CaBGeC (P4/nmm)

This crystal was built from CaBSnN (P4/nmm; itself made from LaNiBN by substitution) by replacing Sn by Ge, then replacing N by C.

Method
The geometry is from PBEsol (VASP, 520 eV cutoff) under symmetry constraints. Values from the machine-learned potential MACE-MPA-0 follow a separate relaxation.

Computing times, on virtual CPUs of a shared server
Method | k-points | One run
PBEsol (VASP) | 10×10×5 | 2.5 min on 2 CPUs
MACE-MPA-0 | n/a | under 1 s on 1 CPU
One run is the wall time to compute the 8-atom cell from scratch, at fixed geometry with those k-points, plus any analysis of its bands, orbitals and charges, which differs between methods.

A machine-learned potential finds that this structure, once disturbed, distorts and gains at least 150 meV per atom. The density of states is a broadened average over interpolated bands, and can be 20% or more from the value at the Fermi level itself. In a related crystal, the density of states at E_F still moved on a denser k-mesh. The formation energy's elemental references include diamond-cubic C.

Structure
Tetragonal, P4/nmm (No. 129, origin choice 1), with a = 3.748 Å, c = 8.441 Å
B 2c (0, 1/2, 0.322)
C 2c (0, 1/2, 0.152)
Ca 2c (1/2, 0, 0.144)
Ge 2b (0, 0, 1/2)

Properties
Property | Method and value
Formation energy (eV/atom) | PBEsol gives 0.242, MACE-MPA-0 gives 0.139
Volume per atom (Å³) | PBEsol gives 14.83, MACE-MPA-0 gives 15.00
Density of states at E_F (states/eV per atom) | PBEsol gives 0.41

It has no band gap in PBEsol, and the states at the Fermi level are mainly C p and Ge p.

Stability
At 0 K, MACE-MPA-0 finds it unstable, with imaginary vibration at the zone centre (down to 64i cm⁻¹). In PBEsol it is unstable against its elements.